Relaxed structures: Pt5B2

Films of Pt5B2 were cut with (001) or (110) faces. Each has the bulk's composition, and bare surfaces. The in-plane lattice was held at the bulk's, and all atoms relaxed.

Pt5B2 (C2/c), relaxed in PBEsol:
{"group": "C2/c", "cell": {"a": 13.653, "b": 4.764, "c": 5.841, "beta": 103.46}, "sites": [["B", "8f", 0.1474, 0.2592, 0.79], ["Pt", "4e", 0, 0.0772, 0.75], ["Pt", "8f", 0.0913, 0.3979, 0.4431], ["Pt", "8f", 0.1969, 0.1184, 0.1504]]}

The (001) surface of Pt5B2 (C2/c), 11.4 Å film, relaxed in r2SCAN:
28
Lattice="4.7914 0 0 -2.3957 6.8578 0 0 0 23.7228" pbc="T T F"
Pt 0.487 5.555 6.767
Pt -0.49 2.507 7.159
B -1.097 4.51 7.312
Pt -1.925 6.568 7.591
B 1.293 1.657 7.722
Pt 1.926 3.679 8.075
Pt 2.933 0.722 8.613
Pt -0.521 4.777 9.375
Pt 0.607 1.813 9.852
B 1.148 3.852 10.23
Pt 1.973 5.833 10.407
B 3.543 0.95 10.643
Pt 2.956 2.983 11.018
Pt -0.511 6.819 11.499
Pt 0.511 4.164 12.224
Pt 4.231 1.142 12.705
B 3.645 3.175 13.08
Pt 2.818 5.15 13.315
B 1.248 0.273 13.493
Pt 1.789 2.312 13.871
Pt 0.521 6.206 14.348
Pt -0.538 3.403 15.109
Pt 0.47 0.447 15.648
B 1.102 2.468 16.001
Pt 1.925 4.415 16.132
B 1.097 6.472 16.41
Pt 2.886 1.618 16.564
Pt -0.487 5.428 16.956

The (001) surface of Pt5B2 (C2/c), 11.4 Å film, relaxed in PBEsol:
28
Lattice="4.765 0 0 -2.3825 6.826 0 0 0 23.7228" pbc="T T F"
Pt 0.489 5.591 6.807
Pt -0.506 2.564 7.253
B -1.127 4.565 7.305
Pt -1.916 6.59 7.643
B 1.307 1.704 7.725
Pt 1.896 3.715 8.114
Pt 2.91 0.747 8.649
Pt -0.522 4.777 9.38
Pt 0.605 1.809 9.87
B 1.137 3.844 10.241
Pt 1.961 5.815 10.415
B 3.528 0.953 10.662
Pt 2.946 2.981 11.015
Pt -0.507 6.778 11.495
Pt 0.507 4.154 12.228
Pt 4.201 1.125 12.708
B 3.62 3.153 13.061
Pt 2.804 5.117 13.308
B 1.246 0.262 13.482
Pt 1.778 2.296 13.852
Pt 0.522 6.155 14.343
Pt -0.527 3.359 15.074
Pt 0.487 0.391 15.609
B 1.076 2.402 15.998
Pt 1.916 4.342 16.079
B 1.127 6.367 16.418
Pt 2.888 1.542 16.47
Pt -0.489 5.341 16.916

The (110) surface of Pt5B2 (C2/c), 9.0 Å film, relaxed in r2SCAN:
28
Lattice="5.8723 0.0109 0 -1.5844 7.0893 0 0 0 21.2874" pbc="T T F"
Pt 0.804 0.206 6.877
Pt 1.457 4.245 6.941
Pt 4.731 2.114 6.962
B 0.866 2.277 6.982
Pt 4.083 4.753 7.564
B 0.22 5.666 7.842
Pt 2.144 6.73 7.962
Pt 2.358 1.998 8.392
B 4.34 2.96 8.799
Pt 0.257 3.999 9.358
Pt -0.883 6.747 9.461
B 2.964 6.396 9.876
Pt 3.043 4.218 10.158
Pt 4.429 1.445 10.272
Pt 1.45 1.802 11.015
Pt 1.251 6.118 11.13
B 1.329 3.941 11.411
Pt -0.695 3.578 11.827
Pt 4.036 6.337 11.929
B 1.538 0.288 12.488
Pt 3.52 1.249 12.895
Pt 2.15 3.606 13.325
B 4.074 4.671 13.446
Pt 0.21 5.583 13.723
B 5.013 0.97 14.305
Pt 1.148 1.133 14.325
Pt 2.837 6.091 14.346
Pt 5.074 3.041 14.411

The (110) surface of Pt5B2 (C2/c), 9.0 Å film, relaxed in PBEsol:
28
Lattice="5.8398 0.0002 0 -1.5884 7.0532 0 0 0 21.2874" pbc="T T F"
Pt 0.745 0.25 6.902
Pt 4.641 2.13 6.977
B 0.806 2.316 7.002
Pt 1.443 4.265 6.971
Pt 4.039 4.763 7.609
B 0.199 5.682 7.842
Pt 2.111 6.742 7.986
Pt 2.291 2.017 8.416
B 4.292 2.953 8.817
Pt 0.251 3.983 9.367
Pt -0.858 6.738 9.471
B 2.969 6.34 9.871
Pt 3.018 4.182 10.171
Pt 4.391 1.419 10.259
Pt 1.449 1.8 11.029
Pt 1.234 6.09 11.116
B 1.283 3.932 11.417
Pt -0.731 3.534 11.817
Pt 4.001 6.289 11.92
B 1.548 0.266 12.47
Pt 3.549 1.202 12.871
Pt 2.141 3.53 13.301
B 4.052 4.59 13.445
Pt 0.213 5.509 13.679
B 5.034 0.902 14.285
Pt 1.199 1.089 14.31
Pt 2.809 6.007 14.316
Pt 5.095 2.969 14.385
